Trigonal La2MnVO6 from first principles

This crystal was modelled from La2MnFeO6 (R-3; itself made from LaFeO3 by substitution) by replacing Fe by V.

Method
We optimised the atoms and lattice with plane-wave PBE in VASP, keeping the symmetry. For comparison we relaxed it with the machine-learned potential PET-OMat-S.

Computing times, on virtual CPUs of a shared server
Method | k-points | One run
PBE (VASP) | 7×7×7 | 2.6 min on 12 CPUs
PET-OMat-S | n/a | under 1 s on 1 CPU
One run is the wall time to compute the 10-atom cell from scratch, at fixed geometry with those k-points, plus any analysis of its bands, orbitals and charges, which differs between methods.

PBE often misses the gap of magnetic compounds like this one. The formation energy's elemental references include antiferromagnetic fcc Mn. Bulk La2MnVO6 was computed with parallel spins. At its relaxed geometry under PBE, one antiparallel start ends about 25 meV per magnetic atom higher, and no other order was tried.

Structure
The crystal is trigonal (R-3). Its primitive cell in POSCAR format:
La2MnVO6
1.0
2.8355 1.6371 4.4579
-2.8355 1.6371 4.4579
0 -3.2742 4.4579
O Mn V La
6 1 1 2
Direct
0.3221 0.1636 0.7594
0.7594 0.3221 0.1636
0.1636 0.7594 0.3221
0.6779 0.8364 0.2406
0.2406 0.6779 0.8364
0.8364 0.2406 0.6779
0.5 0.5 0.5
0 0 0
0.2484 0.2484 0.2484
0.7516 0.7516 0.7516

La has 3 O at 2.39 Å; Mn has 6 O at 2.09 Å; V has 6 O at 1.98 Å.

Properties
Method | Formation energy (eV/atom) | Spin moment per atom (μB) | Volume per atom (Å³) | Bulk modulus (GPa)
PBE | −2.779 | 0.60 | 12.42 | n/a
PET-OMat-S | n/a | n/a | 12.78 | 140

It has no band gap in PBE.

Stability
At 0 K, PET-OMat-S finds no imaginary vibration in a supercell of 80 atoms.